Relaxed structures: Ba3Cu4P4

One point defect at a time was put into Ba3Cu4P4: P vacancy (4-fold site); P interstitial; B interstitial. The perfect cell has 33 atoms. Its lattice was held, and the atoms relaxed.

Ba3Cu4P4 (P-3m1), relaxed in r2SCAN:
{"group": "P-3m1", "cell": {"a": 4.086, "c": 16.675}, "sites": [["Ba", "1a", 0, 0, 0], ["Ba", "2c", 0, 0, 0.2869], ["Cu", "2d", "1/3", "2/3", 0.4486], ["Cu", "2d", "1/3", "2/3", 0.8576], ["P", "2d", "1/3", "2/3", 0.1403], ["P", "2d", "1/3", "2/3", 0.5855]]}

Ba3Cu4P4 (P-3m1), relaxed in PBEsol:
{"group": "P-3m1", "cell": {"a": 4.029, "c": 16.502}, "sites": [["Ba", "1a", 0, 0, 0], ["Ba", "2c", 0, 0, 0.2869], ["Cu", "2d", "1/3", "2/3", 0.1427], ["Cu", "2d", "1/3", "2/3", 0.552], ["P", "2d", "1/3", "2/3", 0.4141], ["P", "2d", "1/3", "2/3", 0.8596]]}

A neutral P vacancy (4-fold site) in Ba3Cu4P4 (P-3m1), 33-atom cell, relaxed in r2SCAN:
{"group": "P31m", "cell": {"a": 7.077, "c": 16.675}, "sites": [["Ba", "3c", 0, 0.6595, 0.7121], ["Ba", "3c", 0, 0.6663, 0.9994], ["Ba", "3c", 0, 0.6711, 0.2817], ["Cu", "1a", 0, 0, 0.1416], ["Cu", "1a", 0, 0, 0.5693], ["Cu", "2b", "1/3", "2/3", 0.1426], ["Cu", "2b", "1/3", "2/3", 0.5493], ["Cu", "3c", 0, 0.3321, 0.8581], ["Cu", "3c", 0, 0.433, 0.4573], ["P", "1a", 0, 0, 0.8601], ["P", "2b", "1/3", "2/3", 0.4027], ["P", "2b", "1/3", "2/3", 0.8607], ["P", "3c", 0, 0.3247, 0.5843], ["P", "3c", 0, 0.3348, 0.1417]]}

A neutral P vacancy (4-fold site) in Ba3Cu4P4 (P-3m1), 33-atom cell, relaxed in PBEsol:
{"group": "P31m", "cell": {"a": 6.978, "c": 16.502}, "sites": [["Ba", "3c", 0, 0.6592, 0.7122], ["Ba", "3c", 0, 0.6665, 0.9998], ["Ba", "3c", 0, 0.6726, 0.2817], ["Cu", "1a", 0, 0, 0.1414], ["Cu", "1a", 0, 0, 0.5692], ["Cu", "2b", "1/3", "2/3", 0.143], ["Cu", "2b", "1/3", "2/3", 0.5499], ["Cu", "3c", 0, 0.3323, 0.8579], ["Cu", "3c", 0, 0.4307, 0.4566], ["P", "1a", 0, 0, 0.8595], ["P", "2b", "1/3", "2/3", 0.402], ["P", "2b", "1/3", "2/3", 0.8605], ["P", "3c", 0, 0.3251, 0.5847], ["P", "3c", 0, 0.335, 0.142]]}

A neutral P interstitial in Ba3Cu4P4 (P-3m1), 33-atom cell, relaxed in r2SCAN:
34
Lattice="0 7.0766 0 -6.1285 -3.5383 0 0 0 16.6754" pbc="T T T"
Ba -4.086 0.042 0.025
Ba 0 0.042 0.026
Ba -2.043 3.581 0.026
P -4.086 -2.304 2.309
P -2.042 1.233 2.31
P -0.001 4.772 2.31
Cu -2.043 -1.123 2.352
Cu -4.086 2.414 2.35
Cu 0 2.415 2.352
Ba -6.123 -3.465 4.732
Ba -4.086 0.079 4.74
Ba -2.048 3.612 4.732
P -6.117 -1.097 6.823
P -2.055 -1.097 6.823
P -4.086 2.456 6.759
Cu -1.939 1.28 7.345
Cu -0.103 4.819 7.345
Cu -4.086 -2.296 7.393
Cu -4.086 0.928 8.495
Cu -0.006 2.312 9.111
Cu -2.037 5.85 9.111
P -4.086 4.618 9.735
P -6.075 1.218 9.763
P -2.096 1.218 9.763
P -4.086 2.461 10.209
Ba -4.086 -0.043 12.034
Ba -0.071 0.051 12.066
Ba -1.972 3.59 12.066
Cu -4.086 -2.343 14.358
P -6.126 -1.151 14.383
P -2.045 -1.151 14.383
Cu -6.114 1.216 14.362
Cu -2.058 1.216 14.362
P -4.086 2.389 14.387

A neutral P interstitial in Ba3Cu4P4 (P-3m1), 33-atom cell, relaxed in PBEsol:
34
Lattice="0 6.9779 0 -6.043 -3.4889 0 0 0 16.5021" pbc="T T T"
Ba -4.029 0.044 0.022
Ba 0 0.043 0.023
Ba -2.015 3.532 0.023
P -4.029 -2.248 2.292
Cu -2.014 -1.083 2.343
P -2.012 1.239 2.297
Cu -4.029 2.405 2.336
Cu 0 2.406 2.343
P -0.002 4.728 2.297
Ba -6.025 -3.366 4.708
Ba -4.029 0.144 4.702
Ba -2.033 3.612 4.708
P -4.029 2.469 6.746
P -6.023 -1 6.754
P -2.034 -1 6.754
Cu -4.029 -2.18 7.341
Cu -1.912 1.351 7.27
Cu -0.102 4.84 7.27
Cu -4.029 0.683 8.342
Cu -6.025 -1.23 9.042
Cu -2.032 5.748 9.042
P -4.029 4.51 9.641
P -6.013 1.147 9.654
P -2.045 1.147 9.654
P -4.029 2.33 10.055
Ba -4.029 -0.09 11.893
Ba -0.057 0.006 11.913
Ba -1.958 3.495 11.913
P -6.042 -1.155 14.228
P -2.015 -1.155 14.228
Cu -6.032 1.175 14.197
Cu -2.025 1.175 14.197
P -4.029 2.334 14.219
Cu -4.029 4.649 14.198

A neutral B interstitial in Ba3Cu4P4 (P-3m1), 33-atom cell, relaxed in r2SCAN:
34
Lattice="0 7.0766 0 -6.1285 -3.5383 0 0 0 16.6754" pbc="T T T"
Ba -6.115 -3.49 0.033
Ba -4.063 0.044 0.034
Ba -2.024 3.588 0.038
P -4.086 -2.277 2.368
Cu -6.127 -1.101 2.409
Cu -2.045 -1.102 2.415
P -2.038 1.25 2.372
Cu -4.085 2.434 2.382
P -0.004 4.789 2.367
Ba -6.098 -3.448 4.804
Ba -4.118 0.181 4.831
Ba -2.109 3.621 4.809
P -2.034 -1.066 6.788
P -0.058 2.461 6.838
P -4.133 2.495 7.181
Cu -1.982 1.268 7.435
Cu -0.152 4.738 7.423
Cu -4.082 -1.908 7.487
Cu -3.988 0.701 8.706
Cu -0.02 1.654 8.999
B -4.649 2.888 9.066
Cu -2.054 5.823 9.119
P -5.903 1.514 9.75
P -4.086 4.585 9.834
P -2.01 0.953 9.904
Ba -1.9 3.536 11.801
Ba -4.06 -0.056 11.97
Ba -6.086 3.552 12.057
Cu -6.094 1.194 14.345
Cu -2.016 1.211 14.334
P -4.036 2.377 14.346
Cu -4.032 4.726 14.342
P -6.099 -1.152 14.385
P -2.01 5.91 14.364

A neutral B interstitial in Ba3Cu4P4 (P-3m1), 33-atom cell, relaxed in PBEsol:
34
Lattice="0 6.9779 0 -6.043 -3.4889 0 0 0 16.5021" pbc="T T T"
Ba -6.029 -3.437 0.032
Ba -4.009 0.05 0.034
Ba -1.997 3.542 0.035
P -4.026 -2.236 2.351
Cu -6.039 -1.078 2.394
Cu -2.014 -1.08 2.399
P -2.006 1.241 2.353
Cu -4.026 2.408 2.36
P -0.003 4.73 2.351
Ba -6.005 -3.392 4.755
Ba -4.05 0.2 4.785
Ba -2.082 3.577 4.766
P -2.005 -1.034 6.722
P -0.034 2.444 6.761
P -4.053 2.478 7.125
Cu -0.135 4.714 7.315
Cu -4.02 -1.968 7.386
Cu -1.949 1.269 7.361
Cu -3.995 0.523 8.541
Cu -0.007 1.755 8.953
B -4.537 2.781 9.03
Cu -2.019 5.732 9.048
P -5.845 1.441 9.659
P -2.019 0.986 9.771
P -4.016 4.52 9.751
Ba -1.878 3.483 11.702
Ba -4.011 -0.06 11.829
Ba -6.019 3.5 11.896
P -6.016 -1.137 14.234
P -1.986 -1.146 14.212
Cu -6.01 1.183 14.189
Cu -1.991 1.192 14.178
P -3.986 2.347 14.186
Cu -3.986 4.664 14.183
